Crystal record: Fe4Co3 (R3)

The starting structure is that of Fe (Fm-3m), with 3/7 of the Fe replaced by Co in one ordered arrangement.

Structure relaxed by PBE in the program VASP. Also run on that structure: r2SCAN (VASP). Relaxed separately: the machine-learned potential SevenNet-l3i5.

Computing times, on virtual CPUs of a shared server
Method | k-points | One run
PBE (VASP) | 8×8×8 | 84 s on 4 CPUs
r2SCAN (VASP) | 8×8×8 | 6 min on 4 CPUs
SevenNet-l3i5 | n/a | 1.1 s on 1 CPU
One run is the wall time to compute the 7-atom cell from scratch, at fixed geometry with those k-points, plus any analysis of its bands, orbitals and charges, which differs between methods.

A machine-learned potential finds that this structure, once disturbed, distorts and gains at least 94 meV per atom. The density of states is a broadened average over interpolated bands, and can be 20% or more from the value at the Fermi level itself. The spins were started parallel, and another order may lie lower.

Trigonal, R3 (No. 146, hexagonal axes), with a = 6.705 Å, c = 6.172 Å
Fe 3a (0, 0, 0.863), 9b (0.0924, 0.6160, 0.188)
Co 9b (0.2348, 0.0428, 0.191)

Property | PBE | SevenNet-l3i5 | r2SCAN
Formation energy (eV/atom) | 0.066 | −0.086 | n/a
Spin moment per atom (μB) | 2.15 | n/a | 2.33
Volume per atom (Å³) | 11.44 | 11.59 | n/a
Bulk modulus (GPa) | n/a | 260 | n/a
Density of states at E_F (states/eV per atom) | 1.01 | n/a | 0.87

It has no band gap in PBE, and the states at the Fermi level are mainly Fe d and Co d.

At 0 K, SevenNet-l3i5 finds no imaginary vibration in a supercell of 56 atoms. In PBE it is unstable against its elements.